Relaxed structures: HfTi3N2

In HfTi3N2, one N atom in 8 (next to 1 Hf and 5 Ti) was replaced by C, O or As. All runs used one cell of 24 atoms, in which the atoms and the lattice relaxed.

HfTi3N2 (Amm2), relaxed in r2SCAN (VASP):
{"group": "Amm2", "cell": {"a": 3.088, "b": 7.009, "c": 7.252}, "sites": [["Hf", "2a", 0, 0, 0.2935], ["N", "2a", 0, 0, 0.9921], ["N", "2b", 0.5, 0, 0.5106], ["Ti", "2a", 0, 0, 0.7048], ["Ti", "4e", 0.5, 0.2009, 0.9995]]}

C substituting for N (next to 1 Hf and 5 Ti) in HfTi3N2 (Amm2), 1 in 8, relaxed in r2SCAN (VASP):
{"group": "Imm2", "cell": {"a": 7.017, "b": 12.403, "c": 7.266}, "sites": [["C", "2a", 0, 0, 0.0101], ["Hf", "2a", 0, 0, 0.7051], ["Hf", "2b", 0, 0.5, 0.7066], ["Hf", "4d", 0, 0.2507, 0.706], ["N", "2b", 0, 0.5, 0.0075], ["N", "4d", 0, 0.1262, 0.4894], ["N", "4d", 0, 0.2509, 0.0076], ["N", "4d", 0, 0.3761, 0.4893], ["Ti", "2a", 0, 0, 0.2983], ["Ti", "2b", 0, 0.5, 0.2942], ["Ti", "4d", 0, 0.2508, 0.2954], ["Ti", "8e", 0.2011, 0.3753, 0.0005], ["Ti", "8e", 0.2014, 0.1276, 0.0002]]}

C substituting for N (next to 1 Hf and 5 Ti) in HfTi3N2 (Amm2), 1 in 8, relaxed in PBEsol (VASP):
{"group": "Imm2", "cell": {"a": 6.958, "b": 12.311, "c": 7.225}, "sites": [["C", "2a", 0, 0, 0.9902], ["Hf", "2a", 0, 0, 0.2952], ["Hf", "2b", 0, 0.5, 0.2939], ["Hf", "4d", 0, 0.2506, 0.294], ["N", "2b", 0, 0.5, 0.9923], ["N", "4d", 0, 0.1262, 0.5113], ["N", "4d", 0, 0.2509, 0.9921], ["N", "4d", 0, 0.3758, 0.5115], ["Ti", "2a", 0, 0, 0.7017], ["Ti", "2b", 0, 0.5, 0.7056], ["Ti", "4d", 0, 0.2507, 0.7048], ["Ti", "8e", 0.201, 0.3753, 0.9991], ["Ti", "8e", 0.2016, 0.1276, 0.9993]]}

O substituting for N (next to 1 Hf and 5 Ti) in HfTi3N2 (Amm2), 1 in 8, relaxed in r2SCAN (VASP):
{"group": "Imm2", "cell": {"a": 7.011, "b": 12.338, "c": 7.253}, "sites": [["Hf", "2a", 0, 0, 0.7058], ["Hf", "2b", 0, 0.5, 0.7056], ["Hf", "4d", 0, 0.2492, 0.7068], ["N", "2b", 0, 0.5, 0.0077], ["N", "4d", 0, 0.124, 0.4898], ["N", "4d", 0, 0.2501, 0.0081], ["N", "4d", 0, 0.3739, 0.4893], ["O", "2a", 0, 0, 0.0072], ["Ti", "2a", 0, 0, 0.296], ["Ti", "2b", 0, 0.5, 0.2961], ["Ti", "4d", 0, 0.2489, 0.2953], ["Ti", "8e", 0.2006, 0.3747, 0.0007], ["Ti", "8e", 0.2035, 0.1258, 0.0001]]}

O substituting for N (next to 1 Hf and 5 Ti) in HfTi3N2 (Amm2), 1 in 8, relaxed in PBEsol (VASP):
{"group": "Imm2", "cell": {"a": 6.95, "b": 12.248, "c": 7.213}, "sites": [["Hf", "2a", 0, 0, 0.7056], ["Hf", "2b", 0, 0.5, 0.7056], ["Hf", "4d", 0, 0.2494, 0.7066], ["N", "2b", 0, 0.5, 0.008], ["N", "4d", 0, 0.1241, 0.489], ["N", "4d", 0, 0.2501, 0.0083], ["N", "4d", 0, 0.3741, 0.4886], ["O", "2a", 0, 0, 0.0078], ["Ti", "2a", 0, 0, 0.2959], ["Ti", "2b", 0, 0.5, 0.2958], ["Ti", "4d", 0, 0.2491, 0.2952], ["Ti", "8e", 0.2006, 0.3748, 0.0011], ["Ti", "8e", 0.2033, 0.1257, 0.0004]]}

As substituting for N (next to 1 Hf and 5 Ti) in HfTi3N2 (Amm2), 1 in 8, relaxed in r2SCAN (VASP):
{"group": "Imm2", "cell": {"a": 7.089, "b": 12.672, "c": 7.421}, "sites": [["As", "2a", 0, 0, 0.0233], ["Hf", "2a", 0, 0, 0.6919], ["Hf", "2b", 0, 0.5, 0.7034], ["Hf", "4d", 0, 0.2508, 0.7041], ["N", "2b", 0, 0.5, 0.0057], ["N", "4d", 0, 0.1295, 0.4941], ["N", "4d", 0, 0.2565, 0.0057], ["N", "4d", 0, 0.3767, 0.4875], ["Ti", "2a", 0, 0, 0.3327], ["Ti", "2b", 0, 0.5, 0.2933], ["Ti", "4d", 0, 0.2485, 0.296], ["Ti", "8e", 0.1997, 0.3779, 0.0024], ["Ti", "8e", 0.2134, 0.1456, 0.9913]]}

As substituting for N (next to 1 Hf and 5 Ti) in HfTi3N2 (Amm2), 1 in 8, relaxed in PBEsol (VASP):
{"group": "Imm2", "cell": {"a": 7.031, "b": 12.582, "c": 7.377}, "sites": [["As", "2a", 0, 0, 0.977], ["Hf", "2a", 0, 0, 0.3087], ["Hf", "2b", 0, 0.5, 0.2979], ["Hf", "4d", 0, 0.2507, 0.2952], ["N", "2b", 0, 0.5, 0.9945], ["N", "4d", 0, 0.1296, 0.5062], ["N", "4d", 0, 0.257, 0.9936], ["N", "4d", 0, 0.3757, 0.5135], ["Ti", "2a", 0, 0, 0.6673], ["Ti", "2b", 0, 0.5, 0.7065], ["Ti", "4d", 0, 0.2483, 0.7044], ["Ti", "8e", 0.1994, 0.378, 0.9973], ["Ti", "8e", 0.2136, 0.1457, 0.0082]]}
